Relaxed structures: ZrC

Hydrostatic pressure was applied to ZrC. The atoms and the lattice relaxed at each pressure.

ZrC (Fm-3m), at 4 GPa, relaxed in PBEsol (VASP):
{"group": "Fm-3m", "cell": {"a": 4.646}, "sites": [["C", "4b", 0, 0, 0.5], ["Zr", "4a", 0, 0, 0]]}

ZrC (Fm-3m), at 4 GPa, relaxed in PBE (Quantum ESPRESSO):
{"group": "Fm-3m", "cell": {"a": 4.68}, "sites": [["C", "4b", 0, 0, 0.5], ["Zr", "4a", 0, 0, 0]]}

ZrC (Fm-3m), at 4 GPa, relaxed in SCAN (GPAW):
{"group": "Fm-3m", "cell": {"a": 4.672}, "sites": [["C", "4b", 0, 0, 0.5], ["Zr", "4a", 0, 0, 0]]}

ZrC (Fm-3m), at 8 GPa, relaxed in PBEsol (VASP):
{"group": "Fm-3m", "cell": {"a": 4.622}, "sites": [["C", "4b", 0, 0, 0.5], ["Zr", "4a", 0, 0, 0]]}

ZrC (Fm-3m), at 8 GPa, relaxed in PBE (Quantum ESPRESSO):
{"group": "Fm-3m", "cell": {"a": 4.655}, "sites": [["C", "4b", 0, 0, 0.5], ["Zr", "4a", 0, 0, 0]]}

ZrC (Fm-3m), at 8 GPa, relaxed in SCAN (GPAW):
{"group": "Fm-3m", "cell": {"a": 4.648}, "sites": [["C", "4b", 0, 0, 0.5], ["Zr", "4a", 0, 0, 0]]}

ZrC (Fm-3m), at 12 GPa, relaxed in PBEsol (VASP):
{"group": "Fm-3m", "cell": {"a": 4.6}, "sites": [["C", "4b", 0, 0, 0.5], ["Zr", "4a", 0, 0, 0]]}

ZrC (Fm-3m), at 12 GPa, relaxed in PBE (Quantum ESPRESSO):
{"group": "Fm-3m", "cell": {"a": 4.631}, "sites": [["C", "4b", 0, 0, 0.5], ["Zr", "4a", 0, 0, 0]]}

ZrC (Fm-3m), at 12 GPa, relaxed in SCAN (GPAW):
{"group": "Fm-3m", "cell": {"a": 4.625}, "sites": [["C", "4b", 0, 0, 0.5], ["Zr", "4a", 0, 0, 0]]}

ZrC (Fm-3m), at 16 GPa, relaxed in PBEsol (VASP):
{"group": "Fm-3m", "cell": {"a": 4.579}, "sites": [["C", "4b", 0, 0, 0.5], ["Zr", "4a", 0, 0, 0]]}

ZrC (Fm-3m), at 16 GPa, relaxed in PBE (Quantum ESPRESSO):
{"group": "Fm-3m", "cell": {"a": 4.609}, "sites": [["C", "4b", 0, 0, 0.5], ["Zr", "4a", 0, 0, 0]]}

ZrC (Fm-3m), at 16 GPa, relaxed in SCAN (GPAW):
{"group": "Fm-3m", "cell": {"a": 4.604}, "sites": [["C", "4b", 0, 0, 0.5], ["Zr", "4a", 0, 0, 0]]}
